Relaxed structures: NbFeAs

In NbFeAs, every Nb atom was replaced by Ti, Hf or Ta. Each began in the structure of NbFeAs, and the atoms and the lattice relaxed within its symmetry.

NbFeAs (P-62m), spin-polarized, not the ground state, relaxed in MS1 (VASP) (doubtful):
{"group": "P-62m", "cell": {"a": 6.496, "c": 3.51}, "sites": [["As", "1a", 0, 0, 0], ["As", "2d", "1/3", "2/3", 0.5], ["Fe", "3g", 0, 0.7459, 0.5], ["Nb", "3f", 0, 0.4043, 0]]}

NbFeAs (P-62m), spin-polarized, not the ground state, relaxed in HSE06 (our DFT code) (doubtful):
{"group": "P-62m", "cell": {"a": 6.594, "c": 3.489}, "sites": [["As", "1a", 0, 0, 0], ["As", "2d", "1/3", "2/3", 0.5], ["Fe", "3g", 0, 0.7473, 0.5], ["Nb", "3f", 0, 0.4025, 0]]}

TiFeAs (P-62m), relaxed in PBEsol (our DFT code):
{"group": "P-62m", "cell": {"a": 6.087, "c": 3.667}, "sites": [["As", "1a", 0, 0, 0], ["As", "2d", "1/3", "2/3", 0.5], ["Fe", "3g", 0, 0.7585, 0.5], ["Ti", "3f", 0, 0.4217, 0]]}

TiFeAs (P-62m), relaxed in MS1 (VASP):
{"group": "P-62m", "cell": {"a": 6.105, "c": 3.685}, "sites": [["As", "1a", 0, 0, 0], ["As", "2d", "1/3", "2/3", 0.5], ["Fe", "3g", 0, 0.757, 0.5], ["Ti", "3f", 0, 0.4222, 0]]}

TiFeAs (P-62m), relaxed in HSE06 (our DFT code):
{"group": "P-62m", "cell": {"a": 6.083, "c": 3.659}, "sites": [["As", "1a", 0, 0, 0], ["As", "2d", "1/3", "2/3", 0.5], ["Fe", "3g", 0, 0.755, 0.5], ["Ti", "3f", 0, 0.424, 0]]}

HfFeAs (P-62m), spin-polarized, not the ground state, relaxed in PBEsol (our DFT code):
{"group": "P-62m", "cell": {"a": 6.458, "c": 3.646}, "sites": [["As", "1a", 0, 0, 0], ["As", "2d", "1/3", "2/3", 0.5], ["Fe", "3g", 0, 0.7535, 0.5], ["Hf", "3f", 0, 0.4114, 0]]}

HfFeAs (P-62m), spin-polarized, not the ground state, relaxed in r2SCAN (our DFT code) (doubtful):
{"group": "P-62m", "cell": {"a": 6.665, "c": 3.562}, "sites": [["As", "1a", 0, 0, 0], ["As", "2d", "1/3", "2/3", 0.5], ["Fe", "3g", 0, 0.7457, 0.5], ["Hf", "3f", 0, 0.4043, 0]]}

HfFeAs (P-62m), spin-polarized, not the ground state, relaxed in MS1 (VASP) (doubtful):
{"group": "P-62m", "cell": {"a": 6.619, "c": 3.551}, "sites": [["As", "1a", 0, 0, 0], ["As", "2d", "1/3", "2/3", 0.5], ["Fe", "3g", 0, 0.7459, 0.5], ["Hf", "3f", 0, 0.4045, 0]]}

HfFeAs (P-62m), spin-polarized, not the ground state, relaxed in HSE06 (our DFT code) (doubtful):
{"group": "P-62m", "cell": {"a": 6.784, "c": 3.631}, "sites": [["As", "1a", 0, 0, 0], ["As", "2d", "1/3", "2/3", 0.5], ["Fe", "3g", 0, 0.7465, 0.5], ["Hf", "3f", 0, 0.3886, 0]]}

TaFeAs (P-62m), spin-polarized, relaxed in r2SCAN (our DFT code) (doubtful):
{"group": "P-62m", "cell": {"a": 6.57, "c": 3.464}, "sites": [["As", "1a", 0, 0, 0], ["As", "2d", "1/3", "2/3", 0.5], ["Fe", "3g", 0, 0.7452, 0.5], ["Ta", "3f", 0, 0.4025, 0]]}

TaFeAs (P-62m), spin-polarized, relaxed in MS1 (VASP) (doubtful):
{"group": "P-62m", "cell": {"a": 6.451, "c": 3.515}, "sites": [["As", "1a", 0, 0, 0], ["As", "2d", "1/3", "2/3", 0.5], ["Fe", "3g", 0, 0.745, 0.5], ["Ta", "3f", 0, 0.4043, 0]]}

TaFeAs (P-62m), spin-polarized, relaxed in HSE06 (our DFT code) (doubtful):
{"group": "P-62m", "cell": {"a": 6.626, "c": 3.44}, "sites": [["As", "1a", 0, 0, 0], ["As", "2d", "1/3", "2/3", 0.5], ["Fe", "3g", 0, 0.7436, 0.5], ["Ta", "3f", 0, 0.3972, 0]]}

HfFeAs (P-62m), held on the lattice of NbFeAs, relaxed in PBEsol (our DFT code):
{"group": "P-62m", "cell": {"a": 6.191, "c": 3.713}, "sites": [["As", "1a", 0, 0, 0], ["As", "2d", "1/3", "2/3", 0.5], ["Fe", "3g", 0, 0.7612, 0.5], ["Hf", "3f", 0, 0.4201, 0]]}

HfFeAs (P-62m), held on the lattice of NbFeAs, relaxed in r2SCAN (our DFT code) (doubtful: it relaxed to a cell whose proportions differ from the given one's by over 8%):
{"group": "P-62m", "cell": {"a": 6.574, "c": 3.497}, "sites": [["As", "1a", 0, 0, 0], ["As", "2d", "1/3", "2/3", 0.5], ["Fe", "3g", 0, 0.7575, 0.5], ["Hf", "3f", 0, 0.4064, 0]]}

HfFeAs (P-62m), held on the lattice of NbFeAs, relaxed in MS1 (VASP) (doubtful: it relaxed to a cell whose proportions differ from the given one's by over 8%):
{"group": "P-62m", "cell": {"a": 6.496, "c": 3.51}, "sites": [["As", "1a", 0, 0, 0], ["As", "2d", "1/3", "2/3", 0.5], ["Fe", "3g", 0, 0.7589, 0.5], ["Hf", "3f", 0, 0.4079, 0]]}

HfFeAs (P-62m), held on the lattice of NbFeAs, relaxed in HSE06 (our DFT code) (doubtful: it relaxed to a cell whose proportions differ from the given one's by over 8%):
{"group": "P-62m", "cell": {"a": 6.594, "c": 3.489}, "sites": [["As", "1a", 0, 0, 0], ["As", "2d", "1/3", "2/3", 0.5], ["Fe", "3g", 0, 0.7585, 0.5], ["Hf", "3f", 0, 0.4042, 0]]}
